Zr2Zn2GaAl (P-6m2)

The starting structure is a calculated one from the Open Quantum Materials Database.

Structure relaxed by r2SCAN in the program VASP. Relaxed separately: PBEsol (Quantum ESPRESSO) and the machine-learned potential PET-MAD-S 1.6.

Computing times, on virtual CPUs of a shared Intel Xeon server
Method | k-points | One run
r2SCAN (VASP) | 11×11×6 | not given
r2SCAN (GPAW) | 11×11×6 | 5.4 min on 4 CPUs
PBEsol (Quantum ESPRESSO) | 11×11×6 | not given
r2SCAN-L (VASP) | 11×11×6 | not given
HSE06 (VASP) | 10×10×6 | not given
PET-MAD-S 1.6 | n/a | under 1 s on 1 CPU
One run is the wall time to compute the 6-atom cell from scratch, at fixed geometry with those k-points, plus any analysis of its bands, orbitals and charges, which differs between methods. HSE06 (VASP) takes its exact exchange from every second k-point along each axis.

The density of states is a broadened average over interpolated bands, and can be 20% or more from the value at the Fermi level itself.

data_Zr2Zn2GaAl
_symmetry_space_group_name_H-M 'P-6m2'
_symmetry_Int_Tables_number 187
_cell_length_a 4.293
_cell_length_b 4.293
_cell_length_c 6.481
_cell_angle_alpha 90
_cell_angle_beta 90
_cell_angle_gamma 120
loop_
_atom_site_label
_atom_site_fract_x
_atom_site_fract_y
_atom_site_fract_z
Al1 0.6667 0.3333 0
Zn1 0.3333 0.6667 0
Zn2 0.6667 0.3333 0.5
Ga1 0.3333 0.6667 0.5
Zr1 0 0 0.2497

Property | Method and value
Formation energy (eV/atom) | r2SCAN gives −0.531, PBEsol gives −0.497, PET-MAD-S 1.6 gives −0.516
Volume per atom (Å³) | r2SCAN gives 17.24, PBEsol gives 16.85, PET-MAD-S 1.6 gives 17.32
Bulk modulus (GPa) | PET-MAD-S 1.6 gives 104
Density of states at E_F (states/eV per atom) | r2SCAN gives 0.34, PBEsol gives 0.37
Shear modulus (GPa) | PET-MAD-S 1.6 gives 71
Debye temperature from elasticity (K) | PET-MAD-S 1.6 gives 420
Highest phonon at Γ (cm⁻¹) | PET-MAD-S 1.6 gives 349

It has no band gap in r2SCAN, and the states at the Fermi level are mainly Zr d. It has none in HSE06 either.

At 0 K, PBEsol in the program VASP finds no imaginary vibration at the zone centre, though PET-MAD-S 1.6 finds it unstable, with imaginary vibration in a supercell of 48 atoms (down to 93i cm⁻¹).